Relaxed structures: Ti4CN3

One point defect at a time was put into Ti4CN3: C-on-N antisite (site 1 of 2); Ti vacancy (next to 1 C and 5 N); O interstitial. The perfect cell has 32 atoms. Its lattice was held, and the atoms relaxed.

A neutral C-on-N antisite (site 1 of 2) in Ti4CN3 (Cmmm), 32-atom cell, relaxed in r2SCAN (VASP):
{"group": "C2/m", "cell": {"a": 10.445, "b": 12.039, "c": 6.033, "beta": 125.28}, "sites": [["C", "2b", 0, 0.5, 0], ["C", "8j", 0.2496, 0.1254, 0], ["N", "2a", 0, 0, 0], ["N", "2c", 0, 0, 0.5], ["N", "2d", 0, 0.5, 0.5], ["N", "4g", 0, 0.2493, 0], ["N", "4h", 0, 0.249, 0.5], ["N", "8j", 0.2493, 0.1254, 0.4985], ["Ti", "4i", 0.247, 0.5, 0.2465], ["Ti", "4i", 0.2482, 0, 0.2456], ["Ti", "8j", 0.0017, 0.3757, 0.7533], ["Ti", "8j", 0.0024, 0.1243, 0.7531], ["Ti", "8j", 0.2471, 0.2499, 0.7494]]}

A neutral C-on-N antisite (site 1 of 2) in Ti4CN3 (Cmmm), 32-atom cell, relaxed in PBEsol (VASP):
{"group": "C2/m", "cell": {"a": 10.361, "b": 11.946, "c": 5.984, "beta": 125.28}, "sites": [["C", "2a", 0, 0, 0], ["C", "8j", 0.2497, 0.3747, 0.4994], ["N", "2b", 0, 0.5, 0], ["N", "2c", 0, 0, 0.5], ["N", "2d", 0, 0.5, 0.5], ["N", "4g", 0, 0.2506, 0], ["N", "4h", 0, 0.251, 0.5], ["N", "8j", 0.2494, 0.3746, 0], ["Ti", "4i", 0.248, 0, 0.2479], ["Ti", "4i", 0.249, 0.5, 0.2506], ["Ti", "8j", 0.0011, 0.1246, 0.2501], ["Ti", "8j", 0.0018, 0.3756, 0.2512], ["Ti", "8j", 0.2481, 0.2501, 0.7466]]}

A neutral Ti vacancy (next to 1 C and 5 N) in Ti4CN3 (Cmmm), 32-atom cell, relaxed in r2SCAN (VASP):
{"group": "Imm2", "cell": {"a": 6.033, "b": 12.039, "c": 8.526}, "sites": [["C", "2a", 0, 0, 0.4971], ["C", "2b", 0, 0.5, 0.4984], ["C", "4d", 0, 0.2495, 0.5004], ["N", "2a", 0, 0, 0.0085], ["N", "2b", 0, 0.5, 0.0006], ["N", "4d", 0, 0.2492, 0.9994], ["N", "8e", 0.2402, 0.3687, 0.2497], ["N", "8e", 0.2482, 0.3761, 0.7503], ["Ti", "2a", 0, 0, 0.2511], ["Ti", "2b", 0, 0.5, 0.251], ["Ti", "2b", 0, 0.5, 0.7462], ["Ti", "4d", 0, 0.2426, 0.2519], ["Ti", "4d", 0, 0.2466, 0.7486], ["Ti", "8e", 0.2455, 0.1228, 0.5093], ["Ti", "8e", 0.2482, 0.1232, 0.9903]]}

A neutral Ti vacancy (next to 1 C and 5 N) in Ti4CN3 (Cmmm), 32-atom cell, relaxed in PBEsol (VASP):
{"group": "Imm2", "cell": {"a": 5.984, "b": 11.946, "c": 8.458}, "sites": [["C", "2a", 0, 0, 0.5015], ["C", "2b", 0, 0.5, 0.5015], ["C", "4d", 0, 0.2503, 0.4998], ["N", "2a", 0, 0, 0.9996], ["N", "2b", 0, 0.5, 0.9925], ["N", "4d", 0, 0.2507, 0.0005], ["N", "8e", 0.2414, 0.1303, 0.7502], ["N", "8e", 0.2483, 0.124, 0.2498], ["Ti", "2a", 0, 0, 0.2528], ["Ti", "2a", 0, 0, 0.7496], ["Ti", "2b", 0, 0.5, 0.7486], ["Ti", "4d", 0, 0.2532, 0.2511], ["Ti", "4d", 0, 0.2571, 0.7486], ["Ti", "8e", 0.2465, 0.3768, 0.4916], ["Ti", "8e", 0.2477, 0.3767, 0.0089]]}

A neutral O interstitial in Ti4CN3 (Cmmm), 32-atom cell, relaxed in r2SCAN (VASP):
{"group": "Imm2", "cell": {"a": 6.033, "b": 12.039, "c": 8.526}, "sites": [["C", "4d", 0, 0.1238, 0.4998], ["C", "4d", 0, 0.3753, 0.4986], ["N", "4c", 0.2165, 0, 0.7733], ["N", "4c", 0.2499, 0, 0.2524], ["N", "4d", 0, 0.1249, 0.005], ["N", "4d", 0, 0.3552, 0.9767], ["N", "8e", 0.2458, 0.252, 0.2485], ["O", "2b", 0, 0.5, 0.1231], ["Ti", "4c", 0.2437, 0, 0.4937], ["Ti", "4c", 0.2494, 0, 0.0039], ["Ti", "4d", 0, 0.1235, 0.7494], ["Ti", "4d", 0, 0.1266, 0.2523], ["Ti", "4d", 0, 0.3732, 0.747], ["Ti", "4d", 0, 0.3734, 0.2545], ["Ti", "8e", 0.249, 0.2514, 0.4986]]}

A neutral O interstitial in Ti4CN3 (Cmmm), 32-atom cell, relaxed in PBEsol (VASP):
{"group": "Imm2", "cell": {"a": 5.984, "b": 11.946, "c": 8.458}, "sites": [["C", "4d", 0, 0.124, 0.5004], ["C", "4d", 0, 0.3752, 0.5012], ["N", "4c", 0.2172, 0, 0.2282], ["N", "4c", 0.2497, 0, 0.7479], ["N", "4d", 0, 0.1249, 0.9958], ["N", "4d", 0, 0.3563, 0.0217], ["N", "8e", 0.2463, 0.2515, 0.7512], ["O", "2b", 0, 0.5, 0.8758], ["Ti", "4c", 0.2438, 0, 0.5061], ["Ti", "4c", 0.2488, 0, 0.9963], ["Ti", "4d", 0, 0.1241, 0.2504], ["Ti", "4d", 0, 0.1261, 0.7483], ["Ti", "4d", 0, 0.3724, 0.7456], ["Ti", "4d", 0, 0.3736, 0.2527], ["Ti", "8e", 0.2494, 0.2515, 0.5012]]}
